Relaxed structures: InN

One point defect at a time was put into InN: N vacancy; In vacancy; N interstitial. The perfect cell has 36 atoms. Its lattice was held, and the atoms relaxed.

A neutral In vacancy in InN (P63mc), 36-atom cell, spin-polarized, relaxed in PBE:
{"group": "R3m", "cell": {"a": 10.741, "c": 17.365}, "sites": [["In", "3a", 0, 0, 0.2755], ["In", "3a", 0, 0, 0.6106], ["In", "9b", 0.1065, 0.5532, 0.7778], ["In", "9b", 0.1103, 0.2205, 0.7782], ["In", "9b", 0.1108, 0.2215, 0.4438], ["In", "18c", 0.0014, 0.3319, 0.612], ["N", "3a", 0, 0, 0.0888], ["N", "3a", 0, 0, 0.4026], ["N", "3a", 0, 0, 0.7367], ["N", "9b", 0.0877, 0.5438, 0.5672], ["N", "9b", 0.1091, 0.5546, 0.9045], ["N", "9b", 0.1105, 0.221, 0.5701], ["N", "18c", 0.0012, 0.334, 0.404]]}
